Relaxed structures: TiN

Films of TiN with (110) faces were cut to different thicknesses. Each has the bulk's composition, and bare surfaces. The in-plane lattice was held at the bulk's, and all atoms relaxed.

The (110) surface of TiN (Fm-3m), 13.4 Å film, relaxed in PBEsol:
18
Lattice="2.9726 0 0 0 4.2039 0 0 0 24.8968" pbc="T T F"
N 1.486 0 6.533
Ti 1.486 2.102 6.68
Ti 0 0 7.899
N 0 2.102 7.97
N 1.486 0 9.488
Ti 1.486 2.102 9.463
Ti 0 0 10.991
N 0 2.102 10.962
N 1.486 0 12.448
Ti 1.486 2.102 12.448
Ti 0 0 13.906
N 0 2.102 13.935
N 1.486 0 15.409
Ti 1.486 2.102 15.434
N 0 2.102 16.927
Ti 0 0 16.998
Ti 1.486 2.102 18.216
N 1.486 0 18.363

The (110) surface of TiN (Fm-3m), 17.8 Å film, relaxed in PBEsol:
24
Lattice="2.9726 0 0 0 4.2039 0 0 0 29.3581" pbc="T T F"
N 1.486 0 6.535
Ti 1.486 2.102 6.68
Ti 0 0 7.903
N 0 2.102 7.97
N 1.486 0 9.488
Ti 1.486 2.102 9.467
Ti 0 0 10.985
N 0 2.102 10.96
N 1.486 0 12.445
Ti 1.486 2.102 12.454
Ti 0 0 13.914
N 0 2.102 13.935
N 1.486 0 15.424
Ti 1.486 2.102 15.445
Ti 0 0 16.904
N 0 2.102 16.913
N 1.486 0 18.398
Ti 1.486 2.102 18.373
Ti 0 0 19.891
N 0 2.102 19.87
N 1.486 0 21.388
Ti 1.486 2.102 21.455
Ti 0 0 22.679
N 0 2.102 22.823
